Relaxed structures: H2CrO2

Sheets with different numbers of (010) layers were taken from layered H2CrO2, stacked as in the bulk. Each sheet stands free in vacuum, and its atoms and in-plane lattice relaxed.

H2CrO2 (Cmc21), spin-polarized, not the ground state, relaxed in r2SCAN+rVV10:
{"group": "Cmc2_1", "cell": {"a": 3.046, "b": 10.514, "c": 5.575}, "sites": [["Cr", "4a", 0, 0.1657, 0.2319], ["H", "4a", 0, 0.1349, 0.7122], ["H", "4a", 0, 0.4893, 0.9447], ["O", "4a", 0, 0.2176, 0.6346], ["O", "4a", 0, 0.4584, 0.7798]]}

H2CrO2 (Cmc21), spin-polarized, not the ground state, relaxed in rVV10:
{"group": "Cmc2_1", "cell": {"a": 3.088, "b": 10.739, "c": 5.616}, "sites": [["Cr", "4a", 0, 0.1642, 0.2326], ["H", "4a", 0, 0.1391, 0.7158], ["H", "4a", 0, 0.4906, 0.9422], ["O", "4a", 0, 0.2203, 0.6348], ["O", "4a", 0, 0.458, 0.7779]]}

A sheet of H2CrO2 (Cmc21), 1 layer, spin-polarized, not the ground state, relaxed in r2SCAN+rVV10:
10
Lattice="5.3039 0 0 0 3.0628 0 0 0 18.1673" pbc="T T F"
H 3.214 1.531 6.014
O 3.789 1.531 6.779
Cr 4.049 0 8.013
H 1.327 0 8.13
O 1.924 0 8.901
O 4.576 1.531 9.266
H 3.979 1.531 10.037
Cr 1.398 1.531 10.154
O 1.137 0 11.388
H 0.562 0 12.153

A sheet of H2CrO2 (Cmc21), 1 layer, spin-polarized, not the ground state, relaxed in rVV10:
10
Lattice="5.3967 0 0 0 3.1005 0 0 0 18.1673" pbc="T T F"
H 3.291 1.55 5.997
O 3.896 1.55 6.754
Cr 4.104 0 8.009
H 1.332 0 8.105
O 1.93 0 8.888
O 4.628 1.55 9.279
H 4.03 1.55 10.062
Cr 1.406 1.55 10.158
O 1.197 0 11.413
H 0.593 0 12.17

A sheet of H2CrO2 (Cmc21), 2 layers, spin-polarized, not the ground state, relaxed in r2SCAN+rVV10:
20
Lattice="5.4143 0 0 0 3.0548 0 0 0 23.5363" pbc="T T F"
H 3.408 1.527 6.02
O 3.97 1.527 6.796
H 1.391 0 7.975
Cr 4.154 0 8.051
O 1.956 0 8.767
O 4.658 1.527 9.311
Cr 1.426 1.527 10.015
H 4.152 1.527 10.141
O 1.149 0 11.302
H 0.231 0 11.636
H 2.938 0 11.9
O 3.856 0 12.234
H 1.445 1.527 13.395
Cr 4.133 1.527 13.522
O 1.951 1.527 14.226
O 4.663 0 14.769
Cr 1.447 0 15.485
H 4.098 0 15.562
O 1.263 1.527 16.74
H 0.701 1.527 17.516

A sheet of H2CrO2 (Cmc21), 2 layers, spin-polarized, not the ground state, relaxed in rVV10:
20
Lattice="5.4598 0 0 0 3.0938 0 0 0 23.5363" pbc="T T F"
H 3.415 1.547 5.934
O 4.022 1.547 6.688
H 1.394 0 7.918
Cr 4.186 0 7.954
O 1.971 0 8.716
O 4.698 1.547 9.227
Cr 1.434 1.547 9.978
H 4.169 1.547 10.058
O 1.172 0 11.274
H 0.255 0 11.643
H 2.985 0 11.893
O 3.902 0 12.263
H 1.439 1.547 13.479
Cr 4.164 1.547 13.558
O 1.968 1.547 14.309
O 4.701 0 14.82
Cr 1.456 0 15.582
H 4.124 0 15.618
O 1.292 1.547 16.848
H 0.685 1.547 17.602
